Relaxed structures: HfTiSi4

In HfTiSi4, one Hf atom in 6 was replaced by Zr, Ta or W. All runs used one cell of 36 atoms, in which the atoms and the lattice relaxed.

Zr substituting for Hf in HfTiSi4 (F222), 1 in 6, relaxed in PBE (GPAW):
{"group": "C222", "cell": {"a": 8.776, "b": 14.85, "c": 8.484}, "sites": [["Hf", "2b", 0, 0.5, 0], ["Hf", "4g", 0, 0.1668, 0], ["Hf", "4h", 0, 0.3334, 0.5], ["Si", "4i", 0, 0, 0.1598], ["Si", "4j", 0, 0.5, 0.3396], ["Si", "4k", 0.25, 0.25, 0.5928], ["Si", "4k", 0.25, 0.25, 0.9066], ["Si", "8l", 0, 0.1669, 0.3395], ["Si", "8l", 0, 0.3334, 0.1604], ["Si", "8l", 0.2497, 0.4166, 0.4067], ["Si", "8l", 0.25, 0.0834, 0.0932], ["Ti", "4k", 0.25, 0.25, 0.2497], ["Ti", "8l", 0.2498, 0.4166, 0.7503], ["Zr", "2d", 0, 0, 0.5]]}

Ta substituting for Hf in HfTiSi4 (F222), 1 in 6, relaxed in PBE (GPAW):
{"group": "C222", "cell": {"a": 8.743, "b": 14.784, "c": 8.453}, "sites": [["Hf", "2b", 0, 0.5, 0], ["Hf", "4g", 0, 0.1661, 0], ["Hf", "4h", 0, 0.3335, 0.5], ["Si", "4i", 0, 0, 0.166], ["Si", "4j", 0, 0.5, 0.3394], ["Si", "4k", 0.25, 0.25, 0.5939], ["Si", "4k", 0.25, 0.25, 0.9078], ["Si", "8l", 0.0003, 0.1656, 0.6595], ["Si", "8l", 0.0008, 0.3331, 0.1598], ["Si", "8l", 0.247, 0.0828, 0.4072], ["Si", "8l", 0.2495, 0.4169, 0.0942], ["Ta", "2d", 0, 0, 0.5], ["Ti", "4k", 0.25, 0.25, 0.2516], ["Ti", "8l", 0.2499, 0.4167, 0.7501]]}
